Relaxed structures: Al3InSb4

One point defect at a time was put into Al3InSb4: Al-on-In antisite; Al-on-Sb antisite. The perfect cell has 32 atoms. Its lattice was held, and the atoms relaxed.

A neutral Al-on-In antisite in Al3InSb4 (P-43m), 32-atom cell, relaxed in PBE (VASP):
{"group": "I-43m", "cell": {"a": 12.653}, "sites": [["Al", "2a", 0, 0, 0], ["Al", "24g", 0.0003, 0.2484, 0.7516], ["In", "6b", 0, 0, 0.5], ["Sb", "8c", 0.1235, 0.1235, 0.1235], ["Sb", "24g", 0.1289, 0.3698, 0.3698]]}

A neutral Al-on-Sb antisite in Al3InSb4 (P-43m), 32-atom cell, spin-polarized, relaxed in PBE (VASP):
{"group": "R3m", "cell": {"a": 17.895, "c": 10.958}, "sites": [["Al", "3a", 0, 0, 0.9817], ["Al", "9b", 0.0811, 0.1623, 0.9224], ["Al", "9b", 0.1653, 0.0826, 0.584], ["Al", "18c", 0.0842, 0.4173, 0.9172], ["In", "3a", 0, 0, 0.2279], ["In", "9b", 0.1671, 0.3341, 0.5841], ["Sb", "9b", 0.0806, 0.1612, 0.6722], ["Sb", "9b", 0.1668, 0.3337, 0.3248], ["Sb", "9b", 0.1693, 0.0846, 0.3349], ["Sb", "18c", 0.0061, 0.2529, 0.0034]]}
